Relaxed structures: K2MoO4

The amount of V in K2MoO4 was varied, by putting it in place of one Mo atom in cells of 56 and 28 atoms. In each cell the atoms and the lattice relaxed.

V substituting for Mo in K2MoO4 (Fd-3m), 12.5% V, spin-polarized, relaxed in r2SCAN (VASP):
{"group": "P-43m", "cell": {"a": 9.917}, "sites": [["K", "4e", 0.125, 0.125, 0.125], ["K", "12i", 0.1262, 0.3755, 0.3755], ["Mo", "3d", 0, 0, 0.5], ["Mo", "4e", 0.25, 0.25, 0.75], ["O", "4e", 0.1465, 0.1465, 0.8535], ["O", "4e", 0.3998, 0.3998, 0.3998], ["O", "12i", 0.1035, 0.1035, 0.3966], ["O", "12i", 0.146, 0.3532, 0.6468], ["V", "1b", 0.5, 0.5, 0.5]]}

V substituting for Mo in K2MoO4 (Fd-3m), 12.5% V, spin-polarized, relaxed in PBEsol (Quantum ESPRESSO):
{"group": "P-43m", "cell": {"a": 9.865}, "sites": [["K", "4e", 0.1251, 0.1251, 0.1251], ["K", "12i", 0.1265, 0.3756, 0.3756], ["Mo", "3d", 0, 0, 0.5], ["Mo", "4e", 0.2499, 0.2499, 0.7501], ["O", "4e", 0.146, 0.146, 0.854], ["O", "4e", 0.3994, 0.3994, 0.3994], ["O", "12i", 0.104, 0.104, 0.3962], ["O", "12i", 0.1454, 0.3536, 0.6464], ["V", "1b", 0.5, 0.5, 0.5]]}

V substituting for Mo in K2MoO4 (Fd-3m), 25% V, spin-polarized, relaxed in r2SCAN (VASP):
{"group": "P-4m2", "cell": {"a": 7.007, "c": 9.896}, "sites": [["K", "4j", 0, 0.249, 0.1266], ["K", "4k", 0.2486, 0.5, 0.3762], ["Mo", "1b", 0.5, 0.5, 0], ["Mo", "2g", 0, 0.5, 0.7503], ["O", "4j", 0, 0.2031, 0.4022], ["O", "4j", 0, 0.2933, 0.8543], ["O", "4k", 0.208, 0.5, 0.6473], ["O", "4k", 0.2929, 0.5, 0.1038], ["V", "1d", 0, 0, 0.5]]}

V substituting for Mo in K2MoO4 (Fd-3m), 25% V, spin-polarized, relaxed in PBEsol (Quantum ESPRESSO):
{"group": "P-4m2", "cell": {"a": 6.969, "c": 9.844}, "sites": [["K", "4j", 0, 0.249, 0.1268], ["K", "4k", 0.2481, 0.5, 0.3764], ["Mo", "1b", 0.5, 0.5, 0], ["Mo", "2g", 0, 0.5, 0.7505], ["O", "4j", 0, 0.2035, 0.4015], ["O", "4j", 0, 0.2924, 0.8549], ["O", "4k", 0.2089, 0.5, 0.647], ["O", "4k", 0.292, 0.5, 0.1042], ["V", "1d", 0, 0, 0.5]]}
